Computed properties of HfTiPdZn (P4mm)

This crystal was built from Ti2PtZn (P4/mmm; itself made from CuZr by substitution) by replacing Pt by Pd, then making a 1 + 1 superlattice of Ti and Hf (001) planes.

The geometry is from PBEsol (Quantum ESPRESSO, 45 Ry cutoff) under symmetry constraints. Values from the machine-learned potential MACE-MPA-0 follow a separate relaxation.

Computing times, on virtual CPUs of a shared server
Method | k-points | One run
PBEsol (Quantum ESPRESSO) | 12×12×6 | 81 s on 8 CPUs
r2SCAN (VASP) | 12×12×6 | not given
MACE-MPA-0 | n/a | under 1 s on 1 CPU
One run is the wall time to compute the 4-atom cell from scratch, at fixed geometry with those k-points, plus any analysis of its bands, orbitals and charges, which differs between methods.

The density of states is a broadened average over interpolated bands, and can be 20% or more from the value at the Fermi level itself.

The crystal is tetragonal (P4mm). Its primitive cell in extended XYZ format, in Å:
4
Lattice="3.235 0 0 0 3.235 0 0 0 6.2198" pbc="T T T"
Hf 1.618 1.618 1.545
Ti 1.618 1.618 4.675
Zn 0 0 6.085
Pd 0 0 3.244

Formation energy (eV/atom): PBEsol gives −0.389, MACE-MPA-0 gives −0.368
Volume per atom (Å³): PBEsol gives 16.27, MACE-MPA-0 gives 17.12
Bulk modulus (GPa): MACE-MPA-0 gives 106
Density of states within 0.4 eV of E_F (states/eV per atom): PBEsol gives 0.92

It has no band gap in PBEsol, and the states at the Fermi level are mainly Ti d and Hf d.

At 0 K, MACE-MPA-0 finds a vibration that is very soft or unstable.